Relaxed structures: BiSbSe3

Films of BiSbSe3 with (010) faces were cut to different thicknesses. Each has the bulk's composition, and bare surfaces. Indices refer to the conventional cell of the ordered crystal (Cc). The in-plane lattice was held at the bulk's, and all atoms relaxed.

The (010) surface of BiSbSe3 (Cc), 7.5 Å film, relaxed in PBEsol (VASP):
20
Lattice="7.2574 -0.0028 0 -3.2985 9.962 0 0 0 19.0246" pbc="T T F"
Se 3.125 2.811 5.801
Sb 0.972 1.43 6.252
Bi -0.643 8.138 6.908
Se 2.081 9.895 6.86
Se -0.469 3.421 7.144
Se 4.389 6.672 7.273
Sb 4.56 2.172 7.94
Se 1.789 0.258 8.516
Se 0.93 6.625 8.48
Bi 3.06 8.373 8.908
Bi 1.081 3.394 10.116
Se 6.208 1.642 10.544
Se 3.769 5.237 10.508
Sb -0.718 7.154 11.085
Se 2.41 1.693 11.752
Se 1.51 8.401 11.881
Bi 4.635 3.156 12.116
Se 0.101 4.915 12.165
Sb 2.951 6.41 12.772
Se -2.153 7.794 13.224

The (010) surface of BiSbSe3 (Cc), 11.2 Å film, relaxed in PBEsol (VASP):
30
Lattice="7.2574 -0.0028 0 -3.2985 9.962 0 0 0 22.7501" pbc="T T F"
Sb 0.921 1.922 6.547
Se 2.952 3.507 6.694
Se 5.326 0.178 6.801
Bi -0.383 8.399 6.801
Se -0.657 3.629 7.8
Se 4.828 6.694 7.796
Se 1.2 6.632 7.938
Sb 4.477 2.133 8.445
Se 1.691 0.317 8.522
Bi 3.051 8.528 8.965
Sb -1.034 6.259 10.158
Bi 1.138 2.868 10.31
Se 3.933 4.491 10.392
Se 6.296 1.182 10.808
Se 1.066 7.992 11.296
Se -2.562 7.994 11.454
Se 2.668 1.184 11.942
Bi 4.766 2.866 12.44
Se 0.304 4.493 12.358
Sb 2.594 6.257 12.592
Bi -0.578 8.529 13.785
Se 5.32 0.316 14.228
Sb 0.848 2.135 14.305
Se 4.828 6.631 14.812
Se 2.971 3.627 14.95
Se 1.199 6.695 14.954
Se 1.697 0.18 15.949
Bi 3.245 8.398 15.949
Se -0.677 3.509 16.056
Sb 4.55 1.921 16.203

The (010) surface of BiSbSe3 (Cc), 14.9 Å film, relaxed in PBEsol (VASP):
40
Lattice="7.2574 -0.0028 0 -3.2985 9.962 0 0 0 26.4756" pbc="T T F"
Sb 0.971 2.055 6.649
Bi -0.529 8.487 6.688
Se 5.289 0.37 6.794
Se 3.018 3.629 6.833
Se 4.78 6.784 7.568
Se 1.182 6.704 7.664
Se -0.597 3.686 8.013
Se 1.753 0.382 8.542
Sb 4.49 2.172 8.529
Bi 2.994 8.555 8.793
Sb -0.806 6.352 10.029
Bi 1.121 2.823 10.477
Se 3.769 4.651 10.591
Se 0.941 8.18 10.932
Se 6.229 1.214 11.064
Se -2.444 8.143 11.316
Se 2.771 1.143 12.09
Se 0.133 4.678 12.226
Sb 2.954 6.552 12.314
Bi 4.869 3.07 12.658
Bi -0.409 8.053 13.817
Sb 0.975 1.572 14.162
Se 2.112 9.658 14.25
Se 4.75 6.123 14.385
Se 2.834 3.161 15.159
Se 0.951 6.197 15.412
Se -1.038 3.201 15.544
Se -1.509 9.633 15.884
Bi 3.1 7.802 15.998
Sb 4.472 1.37 16.446
Bi 1.014 3.575 17.682
Se 3.733 5.361 17.934
Sb -0.788 7.154 17.947
Se 1.382 8.666 18.462
Se 6.46 1.722 18.812
Se 2.8 1.804 18.907
Se -2.26 8.611 19.642
Se 0.012 5.353 19.681
Bi 4.749 3.505 19.788
Sb 2.95 7.035 19.827
